Computed properties of Pt5S8Se2 (P-3m1)

The starting structure is that of PtS2 (P-3m1), with 1/5 of the S replaced by Se in one ordered arrangement.

How was it computed?
Structure relaxed by HSE06+D3 in the program VASP. Also run on that structure: r2SCAN+rVV10 (VASP). Relaxed separately: r2SCAN+D3(BJ) (VASP).

Computing times, on virtual CPUs of a shared Intel Xeon server
Method | k-points | One run
HSE06+D3 (VASP) | 4×4×1 | 6.4 min on 16 CPUs
r2SCAN+D3(BJ) (VASP) | 8×8×1 | 5.1 min on 1 CPU
r2SCAN+rVV10 (VASP) | 8×8×1 | 31 min on 1 CPU
sX-LDA (VASP) | 5×5×1 | 10 min on 16 CPUs
One run is the wall time to compute the 15-atom cell from scratch, at fixed geometry with those k-points, plus any analysis of its bands, orbitals and charges, which differs between methods. Semilocal runs correct the energies, forces and stresses of HSE06+D3 (VASP) for a coarse k-mesh, and a single run's time leaves them out.

Spin-orbit coupling is left out of the properties listed below, though the crystal holds Pt. The formation energy's elemental references include the S8 molecule. HSE06+D3 (VASP): In tests on layered crystals, this functional mostly had a layer's own lattice within 1%, but put the layers 2 to 3% too far apart. The HSE06+D3 k-mesh is coarse, which can put its gap about 0.05 eV off.

Where are the atoms?
{"space_group": "P-3m1 (No. 164)", "abc_angstrom": [3.563, 3.563, 26.127], "angles": [90, 90, 120], "sites": [["S", "2d", 0.6667, 0.3333, 0.1631], ["S", "2d", 0.6667, 0.3333, 0.3574], ["S", "2d", 0.3333, 0.6667, 0.2543], ["S", "2d", 0.3333, 0.6667, 0.4485], ["Se", "2d", 0.3333, 0.6667, 0.0523], ["Pt", "1a", 0, 0, 0], ["Pt", "2c", 0, 0, 0.2088], ["Pt", "2c", 0, 0, 0.403]]}

What does the calculation predict?
Method | Band gap (eV) | Formation energy (eV/atom) | Volume per atom (Å³) | Harmonic-mean electron mass (m_e)
HSE06+D3 | 1.15 | n/a | 19.15 | n/a
r2SCAN+D3(BJ) | 0.55 | −0.488 | 19.01 | 0.279
r2SCAN+rVV10 | 0.70 | n/a | n/a | n/a

In HSE06+D3 the gap is indirect. Rev-vdW-DF2 in the program Quantum ESPRESSO disagrees on the band gap, giving 0.10 eV. The tight-binding model GFN1-xTB has no result, as it relaxes the parent to another structure. The machine-learned potential PET-OMAD-S+D3(BJ) has no result, as it relaxes the parent to another structure.